Relaxed structures: MgZn2O3

Films of MgZn2O3 with (11-20) faces were cut to different thicknesses. Each has the bulk's composition, and bare surfaces. Indices refer to the conventional cell of the ordered crystal (P3m1). On the cubic axes of the simpler crystal in which Mg and Zn aren't told apart, (11-20) is of the type {110}. The in-plane lattice was held at the bulk's, and all atoms relaxed.

The (11-20) surface of MgZn2O3 (P3m1), 4.9 Å film, relaxed in PBE:
18
Lattice="7.9649 0 0 0 5.6597 0 0 0 16.2676" pbc="T T F"
O 3.423 0.857 6.513
O 0.676 4.677 6.483
Mg 5.308 0.972 6.614
O 6.013 2.726 6.554
Zn 7.849 2.994 6.712
Zn 2.522 4.9 6.708
O 0.727 1.839 8.134
Zn 2.727 1.841 8.134
O 3.332 3.727 8.134
Mg 5.309 3.717 8.134
Zn 0.016 5.646 8.134
O 5.999 5.577 8.134
Zn 7.849 2.994 9.555
Zn 2.522 4.9 9.559
Mg 5.308 0.972 9.654
O 6.013 2.726 9.714
O 3.423 0.857 9.755
O 0.676 4.677 9.785

The (11-20) surface of MgZn2O3 (P3m1), 6.5 Å film, relaxed in PBE:
24
Lattice="7.9649 0 0 0 5.6597 0 0 0 17.9014" pbc="T T F"
O 3.404 0.856 6.499
O 0.685 4.681 6.495
Mg 5.288 1 6.624
O 6.013 2.741 6.558
Zn 7.847 3.006 6.752
Zn 2.53 4.888 6.793
Zn 2.688 1.86 8.029
O 0.699 1.853 8.138
Mg 5.329 3.74 8.103
O 5.975 5.615 8.127
Zn 7.963 5.652 8.084
O 3.35 3.727 8.152
O 3.35 0.897 9.749
Mg 5.329 0.91 9.799
O 5.975 2.785 9.775
Zn 7.963 2.822 9.817
O 0.699 4.683 9.763
Zn 2.688 4.69 9.873
Zn 7.847 0.176 11.149
Zn 2.53 2.058 11.108
Mg 5.288 3.83 11.278
O 6.013 5.571 11.343
O 0.685 1.851 11.406
O 3.404 3.686 11.403

The (11-20) surface of MgZn2O3 (P3m1), 8.2 Å film, relaxed in PBE:
30
Lattice="7.9649 0 0 0 5.6597 0 0 0 19.5353" pbc="T T F"
O 3.401 0.875 6.514
O 0.674 4.688 6.492
Mg 5.285 1.006 6.621
O 6.011 2.747 6.556
Zn 7.846 3.008 6.744
Zn 2.516 4.911 6.76
O 0.699 1.853 8.133
Zn 2.696 1.856 8.086
O 3.342 3.739 8.129
Mg 5.324 3.744 8.105
O 5.975 5.617 8.122
Zn 7.963 5.648 8.105
O 3.36 0.914 9.768
Mg 5.354 0.911 9.768
O 5.96 2.808 9.768
Zn 7.963 2.806 9.768
O 0.665 4.696 9.768
Zn 2.662 4.698 9.768
O 0.699 1.853 11.403
Zn 2.696 1.856 11.45
O 3.342 3.739 11.406
Mg 5.324 3.744 11.43
O 5.975 5.617 11.413
Zn 7.963 5.648 11.43
Zn 7.846 3.008 12.791
Zn 2.516 4.911 12.776
Mg 5.285 1.006 12.915
O 3.401 0.875 13.022
O 6.011 2.747 12.98
O 0.674 4.688 13.044

The (11-20) surface of MgZn2O3 (P3m1), 9.8 Å film, relaxed in PBE:
36
Lattice="7.9649 0 0 0 5.6597 0 0 0 21.1691" pbc="T T F"
O 3.399 0.876 6.509
O 0.674 4.693 6.494
Mg 5.282 1.012 6.62
O 6.007 2.752 6.555
Zn 7.842 3.014 6.747
Zn 2.516 4.912 6.775
O 0.696 1.859 8.135
Zn 2.689 1.867 8.065
O 3.339 3.744 8.143
Mg 5.32 3.75 8.103
O 5.972 5.622 8.121
Zn 7.959 5.656 8.1
O 3.355 0.914 9.752
Mg 5.35 0.917 9.771
O 5.962 2.809 9.761
Zn 7.961 2.809 9.783
O 0.667 4.697 9.762
Zn 2.666 4.692 9.811
O 0.667 1.868 11.407
Zn 2.666 1.863 11.358
O 3.355 3.744 11.417
Mg 5.35 3.747 11.398
O 5.962 5.639 11.408
Zn 7.961 5.639 11.386
O 3.339 0.914 13.026
O 5.972 2.792 13.048
O 0.696 4.689 13.034
Mg 5.32 0.921 13.067
Zn 7.959 2.826 13.069
Zn 2.689 4.697 13.104
Zn 7.842 0.184 14.422
Zn 2.516 2.082 14.394
Mg 5.282 3.841 14.549
O 6.007 5.582 14.615
O 0.674 1.863 14.675
O 3.399 3.706 14.66
